Relaxed structures: Ga3Al2N5

A uniaxial stress strained Ga3Al2N5 along [001]. Positive strain is tensile. The atoms and the rest of the lattice relaxed, so that the only stress is the imposed one.

Ga3Al2N5 (I-4m2), +0.5% uniaxial strain along [001], relaxed in PBE (VASP):
{"group": "I-4m2", "cell": {"a": 3.172, "c": 22.511}, "sites": [["Al", "4e", 0, 0, 0.2979], ["Ga", "2b", 0, 0, 0.5], ["Ga", "4e", 0, 0, 0.1028], ["N", "2c", 0, 0.5, 0.25], ["N", "4f", 0, 0.5, 0.0514], ["N", "4f", 0, 0.5, 0.6547]]}

Ga3Al2N5 (I-4m2), +1% uniaxial strain along [001], relaxed in PBE (VASP):
{"group": "I-4m2", "cell": {"a": 3.167, "c": 22.623}, "sites": [["Al", "4e", 0, 0, 0.2979], ["Ga", "2b", 0, 0, 0.5], ["Ga", "4e", 0, 0, 0.1028], ["N", "2c", 0, 0.5, 0.25], ["N", "4f", 0, 0.5, 0.0513], ["N", "4f", 0, 0.5, 0.6547]]}

Ga3Al2N5 (I-4m2), +1.5% uniaxial strain along [001], relaxed in PBE (VASP):
{"group": "I-4m2", "cell": {"a": 3.162, "c": 22.735}, "sites": [["Al", "4e", 0, 0, 0.202], ["Ga", "2a", 0, 0, 0], ["Ga", "4e", 0, 0, 0.3973], ["N", "2d", 0, 0.5, 0.75], ["N", "4f", 0, 0.5, 0.1546], ["N", "4f", 0, 0.5, 0.5513]]}

Ga3Al2N5 (I-4m2), +1.5% uniaxial strain along [001], other dimensions held, relaxed in PBE (VASP):
{"group": "I-4m2", "cell": {"a": 3.178, "c": 22.735}, "sites": [["Al", "4e", 0, 0, 0.2979], ["Ga", "2b", 0, 0, 0.5], ["Ga", "4e", 0, 0, 0.1028], ["N", "2c", 0, 0.5, 0.25], ["N", "4f", 0, 0.5, 0.0513], ["N", "4f", 0, 0.5, 0.6547]]}
